Relaxed structures: Hf5VC2N4

One point defect at a time was put into Hf5VC2N4: C vacancy (next to 3 Hf and 3 V); N vacancy (site 4 of 4); C interstitial. The perfect cell has 48 atoms. Its lattice was held, and the atoms relaxed.

Hf5VC2N4 (P3m1), relaxed in r2SCAN+rVV10:
{"group": "P3m1", "cell": {"a": 3.182, "c": 15.471}, "sites": [["C", "1a", 0, 0, 0.756], ["C", "1b", "1/3", "2/3", 0.0736], ["Hf", "1a", 0, 0, 0.4983], ["Hf", "1b", "1/3", "2/3", 0.3309], ["Hf", "1b", "1/3", "2/3", 0.8428], ["Hf", "1c", "2/3", "1/3", 0.155], ["Hf", "1c", "2/3", "1/3", 0.6715], ["N", "1a", 0, 0, 0.2467], ["N", "1b", "1/3", "2/3", 0.5826], ["N", "1c", "2/3", "1/3", 0.4141], ["N", "1c", "2/3", "1/3", 0.9243], ["V", "1a", 0, 0, 0.0042]]}

A neutral C vacancy (next to 3 Hf and 3 V) in Hf5VC2N4 (P3m1), 48-atom cell, spin-polarized, relaxed in r2SCAN (doubtful):
{"group": "P3m1", "cell": {"a": 6.378, "c": 15.506}, "sites": [["C", "1b", "1/3", "2/3", 0.7559], ["C", "3d", 0.3329, 0.1665, 0.7557], ["C", "3d", 0.5013, 0.0026, 0.0753], ["Hf", "1a", 0, 0, 0.3301], ["Hf", "1a", 0, 0, 0.8464], ["Hf", "1b", "1/3", "2/3", 0.4989], ["Hf", "1c", "2/3", "1/3", 0.1559], ["Hf", "1c", "2/3", "1/3", 0.6709], ["Hf", "3d", 0.0024, 0.5012, 0.8423], ["Hf", "3d", 0.1663, 0.3327, 0.6718], ["Hf", "3d", 0.169, 0.3381, 0.1574], ["Hf", "3d", 0.3334, 0.1667, 0.4989], ["Hf", "3d", 0.5003, 0.0007, 0.3298], ["N", "1a", 0, 0, 0.5828], ["N", "1b", "1/3", "2/3", 0.2441], ["N", "1c", "2/3", "1/3", 0.4141], ["N", "1c", "2/3", "1/3", 0.9262], ["N", "3d", 0.1642, 0.3285, 0.9252], ["N", "3d", 0.1662, 0.3325, 0.4138], ["N", "3d", 0.3343, 0.1671, 0.2475], ["N", "3d", 0.5, 0.0001, 0.5831], ["V", "1b", "1/3", "2/3", 0.0028], ["V", "3d", 0.3634, 0.1817, 0.999]]}

A neutral C vacancy (next to 3 Hf and 3 V) in Hf5VC2N4 (P3m1), 48-atom cell, spin-polarized, relaxed in PBEsol:
{"group": "P3m1", "cell": {"a": 6.337, "c": 15.41}, "sites": [["C", "1b", "1/3", "2/3", 0.7565], ["C", "3d", 0.3325, 0.1662, 0.7564], ["C", "3d", 0.5004, 0.0008, 0.0734], ["Hf", "1a", 0, 0, 0.3298], ["Hf", "1a", 0, 0, 0.8458], ["Hf", "1b", "1/3", "2/3", 0.4992], ["Hf", "1c", "2/3", "1/3", 0.156], ["Hf", "1c", "2/3", "1/3", 0.6709], ["Hf", "3d", 0.0019, 0.5009, 0.8429], ["Hf", "3d", 0.1664, 0.3327, 0.6716], ["Hf", "3d", 0.1692, 0.3383, 0.1581], ["Hf", "3d", 0.3328, 0.1664, 0.499], ["Hf", "3d", 0.5002, 0.0005, 0.3294], ["N", "1a", 0, 0, 0.5834], ["N", "1b", "1/3", "2/3", 0.2431], ["N", "1c", "2/3", "1/3", 0.4141], ["N", "1c", "2/3", "1/3", 0.9259], ["N", "3d", 0.164, 0.328, 0.9279], ["N", "3d", 0.1666, 0.3332, 0.4138], ["N", "3d", 0.334, 0.167, 0.246], ["N", "3d", 0.5001, 0.0001, 0.5835], ["V", "1b", "1/3", "2/3", 0.0037], ["V", "3d", 0.3632, 0.1816, 0.9978]]}

A neutral C vacancy (next to 3 Hf and 3 V) in Hf5VC2N4 (P3m1), 48-atom cell, spin-polarized, relaxed in r2SCAN+rVV10:
{"group": "P3m1", "cell": {"a": 6.363, "c": 15.471}, "sites": [["C", "1b", "1/3", "2/3", 0.756], ["C", "3d", 0.3329, 0.1664, 0.7558], ["C", "3d", 0.5013, 0.0025, 0.0751], ["Hf", "1a", 0, 0, 0.33], ["Hf", "1a", 0, 0, 0.8463], ["Hf", "1b", "1/3", "2/3", 0.4989], ["Hf", "1c", "2/3", "1/3", 0.1561], ["Hf", "1c", "2/3", "1/3", 0.6709], ["Hf", "3d", 0.0023, 0.5011, 0.8424], ["Hf", "3d", 0.1664, 0.3328, 0.6716], ["Hf", "3d", 0.1689, 0.3377, 0.1574], ["Hf", "3d", 0.3335, 0.1667, 0.4989], ["Hf", "3d", 0.5003, 0.0006, 0.3298], ["N", "1a", 0, 0, 0.5828], ["N", "1b", "1/3", "2/3", 0.244], ["N", "1c", "2/3", "1/3", 0.414], ["N", "1c", "2/3", "1/3", 0.9262], ["N", "3d", 0.1642, 0.3283, 0.9256], ["N", "3d", 0.1662, 0.3325, 0.4138], ["N", "3d", 0.3343, 0.1671, 0.2473], ["N", "3d", 0.5, 0, 0.5832], ["V", "1b", "1/3", "2/3", 0.0027], ["V", "3d", 0.3627, 0.1813, 0.9989]]}

A neutral N vacancy (site 4 of 4) in Hf5VC2N4 (P3m1), 48-atom cell, relaxed in r2SCAN:
{"group": "P3m1", "cell": {"a": 6.378, "c": 15.506}, "sites": [["C", "1b", "1/3", "2/3", 0.0756], ["C", "1c", "2/3", "1/3", 0.7586], ["C", "3d", 0.1666, 0.3332, 0.7556], ["C", "3d", 0.3317, 0.1659, 0.0707], ["Hf", "1a", 0, 0, 0.1493], ["Hf", "1a", 0, 0, 0.6736], ["Hf", "1b", "1/3", "2/3", 0.3316], ["Hf", "1b", "1/3", "2/3", 0.8422], ["Hf", "1c", "2/3", "1/3", 0.4977], ["Hf", "3d", 0, 0.5, 0.6725], ["Hf", "3d", 0.1672, 0.3344, 0.4981], ["Hf", "3d", 0.3329, 0.1665, 0.3307], ["Hf", "3d", 0.3388, 0.1694, 0.8427], ["Hf", "3d", 0.5012, 0.0024, 0.1565], ["N", "1a", 0, 0, 0.4141], ["N", "1b", "1/3", "2/3", 0.5827], ["N", "1c", "2/3", "1/3", 0.2462], ["N", "3d", 0.0049, 0.5025, 0.9244], ["N", "3d", 0.1658, 0.3315, 0.2468], ["N", "3d", 0.3318, 0.1659, 0.5827], ["N", "3d", 0.5004, 0.0007, 0.414], ["V", "1c", "2/3", "1/3", 0.0062], ["V", "3d", 0.1802, 0.3604, 0.0042]]}

A neutral N vacancy (site 4 of 4) in Hf5VC2N4 (P3m1), 48-atom cell, relaxed in PBEsol:
{"group": "P3m1", "cell": {"a": 6.337, "c": 15.41}, "sites": [["C", "1b", "1/3", "2/3", 0.0753], ["C", "1c", "2/3", "1/3", 0.7591], ["C", "3d", 0.1663, 0.3327, 0.7562], ["C", "3d", 0.3315, 0.1658, 0.0698], ["Hf", "1a", 0, 0, 0.1501], ["Hf", "1a", 0, 0, 0.6731], ["Hf", "1b", "1/3", "2/3", 0.3311], ["Hf", "1b", "1/3", "2/3", 0.8425], ["Hf", "1c", "2/3", "1/3", 0.4981], ["Hf", "3d", 0.0002, 0.5001, 0.6722], ["Hf", "3d", 0.1672, 0.3343, 0.4984], ["Hf", "3d", 0.3331, 0.1665, 0.3303], ["Hf", "3d", 0.339, 0.1695, 0.8427], ["Hf", "3d", 0.5012, 0.0023, 0.1569], ["N", "1a", 0, 0, 0.4141], ["N", "1b", "1/3", "2/3", 0.5832], ["N", "1c", "2/3", "1/3", 0.2455], ["N", "3d", 0.0046, 0.5023, 0.9254], ["N", "3d", 0.1656, 0.3312, 0.246], ["N", "3d", 0.3321, 0.166, 0.5831], ["N", "3d", 0.5002, 0.0005, 0.4141], ["V", "1c", "2/3", "1/3", 0.0049], ["V", "3d", 0.1803, 0.3607, 0.004]]}

A neutral N vacancy (site 4 of 4) in Hf5VC2N4 (P3m1), 48-atom cell, relaxed in r2SCAN+rVV10:
{"group": "P3m1", "cell": {"a": 6.363, "c": 15.471}, "sites": [["C", "1a", 0, 0, 0.7587], ["C", "1c", "2/3", "1/3", 0.0754], ["C", "3d", 0.0002, 0.5001, 0.7556], ["C", "3d", 0.1676, 0.3351, 0.0706], ["Hf", "1a", 0, 0, 0.4977], ["Hf", "1b", "1/3", "2/3", 0.1497], ["Hf", "1b", "1/3", "2/3", 0.6735], ["Hf", "1c", "2/3", "1/3", 0.3315], ["Hf", "1c", "2/3", "1/3", 0.8422], ["Hf", "3d", 0.1641, 0.3282, 0.8429], ["Hf", "3d", 0.1668, 0.3337, 0.3307], ["Hf", "3d", 0.3309, 0.1655, 0.1565], ["Hf", "3d", 0.3333, 0.1667, 0.6724], ["Hf", "3d", 0.5005, 0.001, 0.4981], ["N", "1a", 0, 0, 0.2461], ["N", "1b", "1/3", "2/3", 0.4141], ["N", "1c", "2/3", "1/3", 0.5827], ["N", "3d", 0.0018, 0.5009, 0.2467], ["N", "3d", 0.1674, 0.3348, 0.5828], ["N", "3d", 0.3327, 0.1664, 0.414], ["N", "3d", 0.338, 0.169, 0.9246], ["V", "1a", 0, 0, 0.0059], ["V", "3d", 0.5132, 0.0264, 0.0041]]}

A neutral C interstitial in Hf5VC2N4 (P3m1), 48-atom cell, relaxed in r2SCAN:
{"group": "P3m1", "cell": {"a": 6.378, "c": 15.506}, "sites": [["C", "1a", 0, 0, 0.0797], ["C", "1a", 0, 0, 0.9932], ["C", "1b", "1/3", "2/3", 0.7547], ["C", "3d", 0.3291, 0.1646, 0.7577], ["C", "3d", 0.5024, 0.0048, 0.0805], ["Hf", "1a", 0, 0, 0.3352], ["Hf", "1a", 0, 0, 0.8546], ["Hf", "1b", "1/3", "2/3", 0.5017], ["Hf", "1c", "2/3", "1/3", 0.1658], ["Hf", "1c", "2/3", "1/3", 0.6721], ["Hf", "3d", 0.0014, 0.5007, 0.8399], ["Hf", "3d", 0.1659, 0.3318, 0.673], ["Hf", "3d", 0.1703, 0.3407, 0.1623], ["Hf", "3d", 0.3341, 0.167, 0.5011], ["Hf", "3d", 0.5007, 0.0014, 0.3356], ["N", "1a", 0, 0, 0.5846], ["N", "1b", "1/3", "2/3", 0.2502], ["N", "1c", "2/3", "1/3", 0.4186], ["N", "1c", "2/3", "1/3", 0.9276], ["N", "3d", 0.1668, 0.3337, 0.418], ["N", "3d", 0.1866, 0.3731, 0.9228], ["N", "3d", 0.3301, 0.165, 0.2506], ["N", "3d", 0.5001, 0.0001, 0.5851], ["V", "1b", "1/3", "2/3", 0.9964], ["V", "3d", 0.3735, 0.1868, 0.0072]]}

A neutral C interstitial in Hf5VC2N4 (P3m1), 48-atom cell, relaxed in PBEsol:
{"group": "P3m1", "cell": {"a": 6.337, "c": 15.41}, "sites": [["C", "1a", 0, 0, 0.0779], ["C", "1a", 0, 0, 0.9908], ["C", "1b", "1/3", "2/3", 0.7558], ["C", "3d", 0.3292, 0.1646, 0.7581], ["C", "3d", 0.5023, 0.0046, 0.0797], ["Hf", "1a", 0, 0, 0.3348], ["Hf", "1a", 0, 0, 0.8524], ["Hf", "1b", "1/3", "2/3", 0.5021], ["Hf", "1c", "2/3", "1/3", 0.1659], ["Hf", "1c", "2/3", "1/3", 0.672], ["Hf", "3d", 0.001, 0.5005, 0.8406], ["Hf", "3d", 0.1661, 0.3322, 0.6728], ["Hf", "3d", 0.1698, 0.3396, 0.1629], ["Hf", "3d", 0.3338, 0.1669, 0.5014], ["Hf", "3d", 0.5005, 0.001, 0.3351], ["N", "1a", 0, 0, 0.5851], ["N", "1b", "1/3", "2/3", 0.2497], ["N", "1c", "2/3", "1/3", 0.4185], ["N", "1c", "2/3", "1/3", 0.9278], ["N", "3d", 0.1668, 0.3336, 0.418], ["N", "3d", 0.1857, 0.3714, 0.925], ["N", "3d", 0.3306, 0.1653, 0.2501], ["N", "3d", 0.5001, 0.0001, 0.5855], ["V", "1b", "1/3", "2/3", 0.9972], ["V", "3d", 0.374, 0.187, 0.0063]]}

A neutral C interstitial in Hf5VC2N4 (P3m1), 48-atom cell, relaxed in r2SCAN+rVV10:
{"group": "P3m1", "cell": {"a": 6.363, "c": 15.471}, "sites": [["C", "1a", 0, 0, 0.0797], ["C", "1a", 0, 0, 0.993], ["C", "1b", "1/3", "2/3", 0.7549], ["C", "3d", 0.3291, 0.1646, 0.7578], ["C", "3d", 0.5022, 0.0044, 0.0803], ["Hf", "1a", 0, 0, 0.3352], ["Hf", "1a", 0, 0, 0.8543], ["Hf", "1b", "1/3", "2/3", 0.5017], ["Hf", "1c", "2/3", "1/3", 0.1657], ["Hf", "1c", "2/3", "1/3", 0.672], ["Hf", "3d", 0.0014, 0.5007, 0.8401], ["Hf", "3d", 0.1659, 0.3319, 0.6729], ["Hf", "3d", 0.1702, 0.3405, 0.1625], ["Hf", "3d", 0.3341, 0.167, 0.5011], ["Hf", "3d", 0.5007, 0.0014, 0.3356], ["N", "1a", 0, 0, 0.5847], ["N", "1b", "1/3", "2/3", 0.2503], ["N", "1c", "2/3", "1/3", 0.4186], ["N", "1c", "2/3", "1/3", 0.9275], ["N", "3d", 0.1669, 0.3337, 0.418], ["N", "3d", 0.1863, 0.3725, 0.9231], ["N", "3d", 0.3301, 0.1651, 0.2505], ["N", "3d", 0.5, 0.0001, 0.5852], ["V", "1b", "1/3", "2/3", 0.9971], ["V", "3d", 0.373, 0.1865, 0.0069]]}
